Relaxed structures: In2GaAs2Sb

In In2GaAs2Sb, every As atom was replaced by N or P. Each began in the structure of In2GaAs2Sb, and the atoms and the lattice relaxed within its symmetry.

In2GaN2Sb (P3m1), unstable to distortion according to a learned potential, relaxed in PBEsol (VASP):
{"group": "P3m1", "cell": {"a": 3.291, "c": 23.479}, "sites": [["Ga", "1a", 0, 0, 0.1643], ["Ga", "1b", "1/3", "2/3", 0.2743], ["In", "1a", 0, 0, 0.6514], ["In", "1b", "1/3", "2/3", 0.7808], ["In", "1c", "2/3", "1/3", 0.3941], ["In", "1c", "2/3", "1/3", 0.9104], ["N", "1b", "1/3", "2/3", 0.1902], ["N", "1b", "1/3", "2/3", 0.6902], ["N", "1c", "2/3", "1/3", 0.2983], ["N", "1c", "2/3", "1/3", 0.8183], ["Sb", "1a", 0, 0, 0.0482], ["Sb", "1a", 0, 0, 0.5295]]}

In2GaP2Sb (P3m1), relaxed in PBEsol (VASP):
{"group": "P3m1", "cell": {"a": 4.195, "c": 20.832}, "sites": [["Ga", "1a", 0, 0, 0.1407], ["Ga", "1b", "1/3", "2/3", 0.2852], ["In", "1a", 0, 0, 0.6318], ["In", "1b", "1/3", "2/3", 0.7942], ["In", "1c", "2/3", "1/3", 0.4378], ["In", "1c", "2/3", "1/3", 0.9553], ["P", "1b", "1/3", "2/3", 0.1715], ["P", "1b", "1/3", "2/3", 0.6718], ["P", "1c", "2/3", "1/3", 0.3165], ["P", "1c", "2/3", "1/3", 0.834], ["Sb", "1a", 0, 0, 0.0139], ["Sb", "1a", 0, 0, 0.4973]]}

In2GaP2Sb (P3m1), held on the lattice of In2GaAs2Sb, relaxed in PBEsol (VASP):
{"group": "P3m1", "cell": {"a": 4.309, "c": 21.238}, "sites": [["Ga", "1a", 0, 0, 0.1397], ["Ga", "1b", "1/3", "2/3", 0.2851], ["In", "1a", 0, 0, 0.6324], ["In", "1b", "1/3", "2/3", 0.7945], ["In", "1c", "2/3", "1/3", 0.4388], ["In", "1c", "2/3", "1/3", 0.9555], ["P", "1b", "1/3", "2/3", 0.1716], ["P", "1b", "1/3", "2/3", 0.6719], ["P", "1c", "2/3", "1/3", 0.3175], ["P", "1c", "2/3", "1/3", 0.834], ["Sb", "1a", 0, 0, 0.0122], ["Sb", "1a", 0, 0, 0.4967]]}
